Relaxed structures: AgGaS2

Biaxial strain was applied to AgGaS2 in the (100) plane. Positive strain is tensile. The atoms and the rest of the lattice relaxed, so that the only stress is the imposed one.

AgGaS2 (I-42d), relaxed in SCAN (VASP):
{"group": "I-42d", "cell": {"a": 5.728, "c": 10.409}, "sites": [["Ag", "4a", 0, 0, 0], ["Ga", "4b", 0, 0, 0.5], ["S", "8d", 0.2128, 0.25, 0.625]]}

AgGaS2 (I-42d), relaxed in mBEEF (VASP):
{"group": "I-42d", "cell": {"a": 5.744, "c": 10.588}, "sites": [["Ag", "4a", 0, 0, 0], ["Ga", "4b", 0, 0, 0.5], ["S", "8d", 0.2092, 0.25, 0.625]]}

AgGaS2 (I-42d), relaxed in vdW-DF-C09 (SIESTA):
{"group": "I-42d", "cell": {"a": 5.744, "c": 10.448}, "sites": [["Ag", "4a", 0, 0, 0], ["Ga", "4b", 0, 0, 0.5], ["S", "8d", 0.2183, 0.25, 0.625]]}

AgGaS2 (I-42d), +1.2% biaxial strain in the (100) plane, relaxed in r2SCAN (VASP):
{"group": "I2_12_12_1", "cell": {"a": 5.657, "b": 5.819, "c": 10.526}, "sites": [["Ag", "4c", 0, 0.25, 0.6224], ["Ga", "4c", 0, 0.25, 0.1261], ["S", "4a", 0.2126, 0.5, 0.25], ["S", "4b", 0.25, 0.0406, 0]]}

AgGaS2 (I-42d), +1.2% biaxial strain in the (100) plane, relaxed in PBEsol (VASP):
{"group": "I2_12_12_1", "cell": {"a": 5.558, "b": 5.718, "c": 10.612}, "sites": [["Ag", "4c", 0, 0.25, 0.623], ["Ga", "4c", 0, 0.25, 0.1261], ["S", "4a", 0.2196, 0.5, 0.25], ["S", "4b", 0.25, 0.0336, 0]]}

AgGaS2 (I-42d), +2.4% biaxial strain in the (100) plane, relaxed in r2SCAN (VASP):
{"group": "I2_12_12_1", "cell": {"a": 5.564, "b": 5.888, "c": 10.651}, "sites": [["Ag", "4c", 0, 0.25, 0.6201], ["Ga", "4c", 0, 0.25, 0.1272], ["S", "4a", 0.2141, 0.5, 0.25], ["S", "4b", 0.25, 0.0423, 0]]}

AgGaS2 (I-42d), +2.4% biaxial strain in the (100) plane, relaxed in PBEsol (VASP):
{"group": "I2_12_12_1", "cell": {"a": 5.465, "b": 5.786, "c": 10.737}, "sites": [["Ag", "4c", 0, 0.25, 0.6211], ["Ga", "4c", 0, 0.25, 0.127], ["S", "4a", 0.2211, 0.5, 0.25], ["S", "4b", 0.25, 0.0351, 0]]}

AgGaS2 (I-42d), +3.6% biaxial strain in the (100) plane, relaxed in r2SCAN (VASP) (doubtful: two programs disagree under PBEsol):
{"group": "I2_12_12_1", "cell": {"a": 5.471, "b": 5.957, "c": 10.775}, "sites": [["Ag", "4c", 0, 0.25, 0.382], ["Ga", "4c", 0, 0.25, 0.872], ["S", "4a", 0.2153, 0, 0.75], ["S", "4b", 0.25, 0.4564, 0]]}

AgGaS2 (I-42d), +3.6% biaxial strain in the (100) plane, relaxed in PBEsol (VASP) (doubtful: two programs disagree under PBEsol):
{"group": "I2_12_12_1", "cell": {"a": 5.372, "b": 5.854, "c": 10.863}, "sites": [["Ag", "4c", 0, 0.25, 0.6193], ["Ga", "4c", 0, 0.25, 0.1278], ["S", "4a", 0.2225, 0.5, 0.25], ["S", "4b", 0.25, 0.0364, 0]]}

AgGaS2 (I-42d), +3.6% biaxial strain in the (100) plane, relaxed in SCAN (VASP):
{"group": "I2_12_12_1", "cell": {"a": 5.451, "b": 5.934, "c": 10.785}, "sites": [["Ag", "4c", 0, 0.25, 0.6194], ["Ga", "4c", 0, 0.25, 0.1279], ["S", "4a", 0.2165, 0.5, 0.25], ["S", "4b", 0.25, 0.0416, 0]]}

AgGaS2 (I-42d), +3.6% biaxial strain in the (100) plane, relaxed in mBEEF (VASP):
{"group": "I2_12_12_1", "cell": {"a": 5.504, "b": 5.953, "c": 10.968}, "sites": [["Ag", "4c", 0, 0.25, 0.6197], ["Ga", "4c", 0, 0.25, 0.1273], ["S", "4a", 0.2116, 0.5, 0.25], ["S", "4b", 0.25, 0.045, 0]]}

AgGaS2 (I-42d), +3.6% biaxial strain in the (100) plane, relaxed in vdW-DF-C09 (SIESTA):
{"group": "I2_12_12_1", "cell": {"a": 5.443, "b": 5.952, "c": 10.82}, "sites": [["Ag", "4c", 0, 0.25, 0.6164], ["Ga", "4c", 0, 0.25, 0.1291], ["S", "4a", 0.2254, 0.5, 0.25], ["S", "4b", 0.25, 0.038, 0]]}

AgGaS2 (I-42d), +3.6% biaxial strain in the (100) plane, other dimensions held, relaxed in r2SCAN (VASP):
{"group": "I2_12_12_1", "cell": {"a": 5.75, "b": 5.957, "c": 10.775}, "sites": [["Ag", "4c", 0, 0.25, 0.3777], ["Ga", "4c", 0, 0.25, 0.8738], ["S", "4a", 0.209, 0, 0.75], ["S", "4b", 0.25, 0.4555, 0]]}

AgGaS2 (I-42d), +3.6% biaxial strain in the (100) plane, other dimensions held, relaxed in PBEsol (VASP):
{"group": "I2_12_12_1", "cell": {"a": 5.65, "b": 5.854, "c": 10.863}, "sites": [["Ag", "4c", 0, 0.25, 0.6229], ["Ga", "4c", 0, 0.25, 0.126], ["S", "4a", 0.217, 0.5, 0.25], ["S", "4b", 0.25, 0.0362, 0]]}
